Trigonal Ba3Cu3SiGe2 from first principles

Ba3Cu3SiGe2 was derived from BaAlGe (P-6m2) by replacing 33.3% of the Ge by Si in an ordered pattern, then replacing Al by Cu.

Structure relaxed by PBE in the program VASP. Relaxed separately: the machine-learned potential SevenNet-0.

Computing times, on virtual CPUs of a shared server
Method | k-points | One run
PBE (VASP) | 6×6×6 | 3.5 min on 2 CPUs
SevenNet-0 | n/a | under 1 s on 1 CPU
One run is the wall time to compute the 9-atom cell from scratch, at fixed geometry with those k-points, plus any analysis of its bands, orbitals and charges, which differs between methods.

The density of states is a broadened average over interpolated bands, and can be 20% or more from the value at the Fermi level itself.

Property | Method and value
Formation energy (eV/atom) | PBE gives −0.340, SevenNet-0 gives −0.367
Volume per atom (Å³) | PBE gives 26.11, SevenNet-0 gives 26.59
Bulk modulus (GPa) | SevenNet-0 gives 41
Density of states at E_F (states/eV per atom) | PBE gives 0.69

It has no band gap in PBE, and the states at the Fermi level are mainly Ge p and Cu d.

At 0 K, SevenNet-0 finds no imaginary vibration in a supercell of 72 atoms.

Trigonal, R32 (No. 155, hexagonal axes), with a = 7.373 Å, c = 14.975 Å
Cu 9d (0, 0.3242, 0)
Si 3a (0, 0, 0)
Ge 6c (0, 0, 0.3335)
Ba 9e (0, 0.6664, 1/2)